Cubic LaPt4Zn from first principles

The starting structure is a calculated one from the Alexandria database (agm002246642).

Structure relaxed by r2SCAN in a DFT program. Relaxed separately: PBEsol.

Computing times, on virtual CPUs of a shared AMD EPYC server
Method | k-points | One run
r2SCAN | 9×9×9 | 47 s on 1 CPU
PBEsol | 9×9×9 | 29 s on 1 CPU
r2SCAN+D3(BJ) | 9×9×9 | 67 s on 1 CPU
HSE06 | 7×7×7 | 58 s on 6 CPUs
HISS | 7×7×7 | 45 s on 6 CPUs
One run is the wall time to compute the 6-atom cell from scratch, at fixed geometry with those k-points, plus any analysis of its bands, orbitals and charges, which differs between methods.

The plasma energy is the unscreened one, from the bands' slopes on the Fermi surface, which was sampled on a fine grid of its own, and not on the k-mesh. It is not the plasmon's energy, which is shifted by transitions between bands. Among metals that have been measured, Drude fits to optical data mostly come within 10% of such values for simple and noble metals. They are up to about 40% lower for transition metals and their compounds, and lower still for strongly correlated ones. Spin-orbit coupling can matter with Pt: in tests on metals with 5d elements, it lowered the plasma energy by 5% typically and 17% at most. The product ρλ of resistivity and mean free path follows from the Fermi surface alone, which was sampled on a fine grid of its own, and not on the k-mesh. It assumes one mean free path λ for all electrons, and gives neither ρ nor λ by itself. The smaller it is, the less resistivity a thin film's or wire's surfaces add. As a guide to real films it is rough: among metals that have been measured, fits to resistivity against thickness match it for some, and are larger for most, at times tenfold. Spin-orbit coupling can matter with Pt: in tests on W and Pt, it raised ρλ by 10 to 25%.

The crystal is cubic (F-43m). Its primitive cell in extended XYZ format, in Å:
6
Lattice="0 3.807 3.807 3.807 0 3.807 3.807 3.807 0" pbc="T T T"
Zn 5.71 5.71 5.71
La 0 0 0
Pt 4.752 2.862 4.752
Pt 4.752 4.752 2.862
Pt 2.862 2.862 2.862
Pt 2.862 4.752 4.752

Formation energy (eV/atom): r2SCAN gives −0.833, PBEsol gives −0.746
Volume per atom (Å³): r2SCAN gives 18.39, PBEsol gives 17.97
Drude plasma energy (mean over directions), in eV: r2SCAN gives 3.98, PBEsol gives 3.83
Resistivity times mean free path, ρλ (mean over directions), in 10⁻¹⁶ Ω m²: r2SCAN gives 18.2, PBEsol gives 19.0

It has no band gap in r2SCAN, and the states at the Fermi level are mainly Pt d. It has none in HSE06 or HISS either.

At 0 K, r2SCAN finds no imaginary vibration at the zone centre, though the machine-learned potential PET-OMAD-S finds it unstable against strain.